Relaxed structures: PtPdNi2Si2Ge2

In PtPdNi2Si2Ge2, every Pt atom was replaced by Co, Ru or Ir. Each began in the structure of PtPdNi2Si2Ge2, and the atoms and the lattice relaxed within its symmetry.

CoPdNi2Si2Ge2 (Pm), relaxed in PBEsol:
{"group": "Pm", "cell": {"a": 5.328, "b": 3.315, "c": 5.911, "beta": 90.63}, "sites": [["Co", "1a", 0.0022, 0, 0.1977], ["Ge", "1a", 0.1939, 0, 0.5617], ["Ge", "1a", 0.6674, 0, 0.9291], ["Ni", "1a", 0.5138, 0, 0.3061], ["Ni", "1b", 0.5043, 0.5, 0.6761], ["Pd", "1b", 0.0005, 0.5, 0.8144], ["Si", "1b", 0.3017, 0.5, 0.1069], ["Si", "1b", 0.8162, 0.5, 0.4079]]}

CoPdNi2Si2Ge2 (Pm), held on the lattice of PtPdNi2Si2Ge2, relaxed in PBEsol:
{"group": "Pm", "cell": {"a": 5.393, "b": 3.498, "c": 5.918, "beta": 90.15}, "sites": [["Co", "1a", 0.001, 0, 0.201], ["Ge", "1a", 0.1951, 0, 0.5682], ["Ge", "1a", 0.6725, 0, 0.9222], ["Ni", "1a", 0.5108, 0, 0.301], ["Ni", "1b", 0.5059, 0.5, 0.6761], ["Pd", "1b", 0.003, 0.5, 0.8155], ["Si", "1b", 0.298, 0.5, 0.1141], ["Si", "1b", 0.8136, 0.5, 0.4019]]}
